Relaxed structures: ZrSiC2

One point defect at a time was put into ZrSiC2: C vacancy (4-fold site); Si vacancy; Li interstitial. The perfect cell has 36 atoms. Its lattice was held, and the atoms relaxed.

ZrSiC2 (P3m1), relaxed in r2SCAN+D3(BJ):
{"group": "P3m1", "cell": {"a": 3.367, "c": 5.386}, "sites": [["C", "1b", "1/3", "2/3", 0.5896], ["C", "1c", "2/3", "1/3", 0.1533], ["Si", "1c", "2/3", "1/3", 0.4962], ["Zr", "1b", "1/3", "2/3", 0.0109]]}

A neutral C vacancy (4-fold site) in ZrSiC2 (P3m1), 36-atom cell, spin-polarized, relaxed in r2SCAN:
{"group": "R3m", "cell": {"a": 10.138, "c": 16.212}, "sites": [["C", "3a", 0, 0, 0.5001], ["C", "3a", 0, 0, 0.8413], ["C", "9b", 0.2202, 0.4404, 0.0208], ["C", "9b", 0.2217, 0.1109, 0.6954], ["C", "9b", 0.222, 0.444, 0.6969], ["C", "18c", 0.0014, 0.3316, 0.1733], ["Si", "3a", 0, 0, 0.0549], ["Si", "3a", 0, 0, 0.3803], ["Si", "3a", 0, 0, 0.7269], ["Si", "18c", 0.0037, 0.336, 0.0579], ["Zr", "9b", 0.2031, 0.1016, 0.2067], ["Zr", "9b", 0.2186, 0.1093, 0.5549], ["Zr", "9b", 0.2217, 0.4433, 0.5544]]}

A neutral C vacancy (4-fold site) in ZrSiC2 (P3m1), 36-atom cell, spin-polarized, relaxed in PBEsol:
{"group": "R3m", "cell": {"a": 10.093, "c": 16.104}, "sites": [["C", "3a", 0, 0, 0.4998], ["C", "3a", 0, 0, 0.8421], ["C", "9b", 0.2205, 0.441, 0.02], ["C", "9b", 0.2214, 0.1107, 0.6959], ["C", "9b", 0.2221, 0.4443, 0.6982], ["C", "18c", 0.0009, 0.3358, 0.8403], ["Si", "3a", 0, 0, 0.0547], ["Si", "3a", 0, 0, 0.3796], ["Si", "3a", 0, 0, 0.7265], ["Si", "18c", 0.0041, 0.3367, 0.0573], ["Zr", "9b", 0.2033, 0.1017, 0.2052], ["Zr", "9b", 0.2184, 0.1092, 0.5555], ["Zr", "9b", 0.2217, 0.4435, 0.5555]]}

A neutral C vacancy (4-fold site) in ZrSiC2 (P3m1), 36-atom cell, spin-polarized, relaxed in r2SCAN+D3(BJ):
{"group": "R3m", "cell": {"a": 10.1, "c": 16.159}, "sites": [["C", "3a", 0, 0, 0.4984], ["C", "3a", 0, 0, 0.8414], ["C", "9b", 0.2195, 0.439, 0.0207], ["C", "9b", 0.2217, 0.1109, 0.6955], ["C", "9b", 0.2219, 0.4437, 0.6973], ["C", "18c", 0.0016, 0.3316, 0.1735], ["Si", "3a", 0, 0, 0.0551], ["Si", "3a", 0, 0, 0.3766], ["Si", "3a", 0, 0, 0.7267], ["Si", "18c", 0.0036, 0.3359, 0.0579], ["Zr", "9b", 0.2021, 0.1011, 0.2073], ["Zr", "9b", 0.2175, 0.1088, 0.5548], ["Zr", "9b", 0.2216, 0.4432, 0.5551]]}

A neutral Si vacancy in ZrSiC2 (P3m1), 36-atom cell, relaxed in r2SCAN:
{"group": "R3m", "cell": {"a": 10.138, "c": 16.212}, "sites": [["C", "3a", 0, 0, 0.1702], ["C", "3a", 0, 0, 0.5056], ["C", "3a", 0, 0, 0.8402], ["C", "9b", 0.1929, 0.3858, 0.6839], ["C", "9b", 0.2207, 0.1104, 0.6959], ["C", "9b", 0.2218, 0.1109, 0.3584], ["C", "18c", 0.0036, 0.3341, 0.1713], ["Si", "3a", 0, 0, 0.3898], ["Si", "3a", 0, 0, 0.7264], ["Si", "18c", 0.0041, 0.3336, 0.3915], ["Zr", "9b", 0.2188, 0.1094, 0.2167], ["Zr", "9b", 0.2207, 0.1104, 0.556], ["Zr", "9b", 0.221, 0.442, 0.5506]]}

A neutral Si vacancy in ZrSiC2 (P3m1), 36-atom cell, relaxed in PBEsol:
{"group": "R3m", "cell": {"a": 10.093, "c": 16.104}, "sites": [["C", "3a", 0, 0, 0.17], ["C", "3a", 0, 0, 0.5071], ["C", "3a", 0, 0, 0.8395], ["C", "9b", 0.1925, 0.3851, 0.6811], ["C", "9b", 0.221, 0.1105, 0.3596], ["C", "9b", 0.2222, 0.4444, 0.3647], ["C", "18c", 0.0009, 0.3389, 0.8379], ["Si", "3a", 0, 0, 0.3902], ["Si", "3a", 0, 0, 0.7254], ["Si", "18c", 0.0031, 0.3334, 0.3904], ["Zr", "9b", 0.2179, 0.109, 0.2184], ["Zr", "9b", 0.2207, 0.4415, 0.5486], ["Zr", "9b", 0.221, 0.1105, 0.5583]]}

A neutral Si vacancy in ZrSiC2 (P3m1), 36-atom cell, relaxed in r2SCAN+D3(BJ):
{"group": "R3m", "cell": {"a": 10.1, "c": 16.159}, "sites": [["C", "3a", 0, 0, 0.1668], ["C", "3a", 0, 0, 0.5057], ["C", "3a", 0, 0, 0.8405], ["C", "9b", 0.1938, 0.3876, 0.6847], ["C", "9b", 0.2207, 0.1104, 0.6963], ["C", "9b", 0.2215, 0.1107, 0.3579], ["C", "18c", 0.0039, 0.3345, 0.1714], ["Si", "3a", 0, 0, 0.3898], ["Si", "3a", 0, 0, 0.7266], ["Si", "18c", 0.0003, 0.3375, 0.0581], ["Zr", "9b", 0.2183, 0.1091, 0.2157], ["Zr", "9b", 0.2206, 0.1103, 0.5566], ["Zr", "9b", 0.2211, 0.4422, 0.5511]]}

A neutral Li interstitial in ZrSiC2 (P3m1), 36-atom cell, relaxed in r2SCAN:
{"group": "R3m", "cell": {"a": 10.138, "c": 16.212}, "sites": [["C", "9b", 0.1093, 0.2185, 0.7979], ["C", "9b", 0.1098, 0.5549, 0.7958], ["C", "9b", 0.1111, 0.5556, 0.1363], ["C", "9b", 0.2143, 0.1071, 0.2747], ["C", "9b", 0.2205, 0.441, 0.2787], ["C", "9b", 0.2207, 0.1104, 0.9441], ["Li", "3a", 0, 0, 0.2176], ["Si", "9b", 0.216, 0.4321, 0.8259], ["Si", "9b", 0.221, 0.442, 0.1649], ["Si", "9b", 0.2215, 0.1108, 0.8305], ["Zr", "9b", 0.1074, 0.5537, 0.6554], ["Zr", "9b", 0.1091, 0.5546, 0.9974], ["Zr", "9b", 0.1108, 0.5554, 0.3224]]}

A neutral Li interstitial in ZrSiC2 (P3m1), 36-atom cell, relaxed in PBEsol:
{"group": "R3m", "cell": {"a": 10.093, "c": 16.104}, "sites": [["C", "9b", 0.1091, 0.2182, 0.8014], ["C", "9b", 0.1104, 0.5552, 0.7993], ["C", "9b", 0.1111, 0.2221, 0.474], ["C", "9b", 0.2136, 0.1068, 0.278], ["C", "9b", 0.2203, 0.4405, 0.2825], ["C", "9b", 0.2204, 0.1102, 0.9478], ["Li", "3a", 0, 0, 0.2218], ["Si", "9b", 0.2164, 0.4327, 0.828], ["Si", "9b", 0.2208, 0.4416, 0.1677], ["Si", "9b", 0.2214, 0.1107, 0.8331], ["Zr", "9b", 0.1068, 0.5534, 0.6587], ["Zr", "9b", 0.1094, 0.5547, 0.0015], ["Zr", "9b", 0.1106, 0.5553, 0.3257]]}

A neutral Li interstitial in ZrSiC2 (P3m1), 36-atom cell, relaxed in r2SCAN+D3(BJ):
{"group": "R3m", "cell": {"a": 10.1, "c": 16.159}, "sites": [["C", "9b", 0.1092, 0.2185, 0.8014], ["C", "9b", 0.11, 0.555, 0.7994], ["C", "9b", 0.1111, 0.2222, 0.4733], ["C", "9b", 0.2142, 0.1071, 0.278], ["C", "9b", 0.2205, 0.4409, 0.2821], ["C", "9b", 0.2206, 0.1103, 0.9474], ["Li", "3a", 0, 0, 0.2211], ["Si", "9b", 0.2161, 0.4323, 0.829], ["Si", "9b", 0.221, 0.442, 0.1681], ["Si", "9b", 0.2215, 0.1108, 0.8337], ["Zr", "9b", 0.1073, 0.5537, 0.659], ["Zr", "9b", 0.1092, 0.5546, 0.0009], ["Zr", "9b", 0.1107, 0.5554, 0.3259]]}
